Tetragonal DyFe8Co4 from first principles

The starting structure is that of SmFe12 (I4/mmm), with Sm replaced by Dy, and the Fe on one of its sites replaced by Co.

Method
VASP relaxed the atoms and the lattice in PBE, with PBE PAW potentials (Fe_pv, Co, Dy_3), a 520 eV cutoff, Gaussian smearing of 0.1 eV and 6×6×6 k-points along the computed cell's own vectors. The spins are collinear and spin–orbit coupling is left out, so no moment has an orbital part. An atom's moment is the part within a sphere round it, so the atoms' moments needn't add up to the cell's. In a test, such moments on V to Ni lay typically 0.2 to 0.4 μB from measured ordered moments. In a test, a search of spin orders like the one below ended with antiparallel spins for three in four known antiferromagnets, and with parallel ones for seven in eight ferromagnets.

Computing times, on virtual CPUs of a shared Intel Xeon server
Method | k-points | Work | Runs | Total CPU time
PBE (VASP) | 6×6×6 | 1 cell of 13 atoms, relaxed | 6 | 14 h
A total includes any relaxation, mostly from another method's geometry, and further runs for band edges, spin states, other properties or references, whose cells and meshes can differ.

The 4f electrons of Dy are frozen in the core, as in Dy³⁺, so no computed moment includes theirs. By Hund's rules the free ion has 10 μB, from spin and orbit together, and a crystal's field can lower that. The PBE formation energy is against the pure elements, each relaxed by the same method, and has no fitted corrections. In a test on known compounds, such values lay typically 0.05 eV per atom from measured enthalpies, and over 0.18 in one case of ten. It doesn't show whether the crystal is stable against other compounds.

Structure
The crystal is tetragonal, I4/mmm (No. 139), with a = 8.395 Å, c = 4.660 Å. These and the sites are of the conventional cell, and the computed one has 13 atoms.

Element | Site | Position | Spin moment in PBE, without the 4f electrons of Dy (μB)
Fe | 8f | 1/4, 1/4, 1/4 | 2.06
Fe | 8j | 0, 0.2291, 1/2 | 2.41
Co | 8i | 0, 0.3608, 0 | 1.68
Dy | 2a | 0, 0, 0 | −0.43

Results
Net spin moment of the 13-atom cell, without the 4f electrons of Dy: PBE gives 23.79 μB
Formation energy: PBE gives −0.026 eV/atom
Volume: PBE gives 12.63 Å³ per atom

In PBE the state given has antiparallel spins that don't cancel, and no gap or one of under 0.1 eV. Its spins started with sizes of 3 μB on Fe and 2.5 μB on Co. The crystal was first relaxed from a start with parallel spins, and two other patterns of signs were then tried at that geometry. The first state is the one given. The nearest other had antiparallel spins that cancel, and lay 156 meV per atom of Co or Fe above it. An order that wasn't tried may lie lower. The relaxation kept the symmetry of the atoms and their starting spins. Any distortions of under 0.02 Å were then averaged out.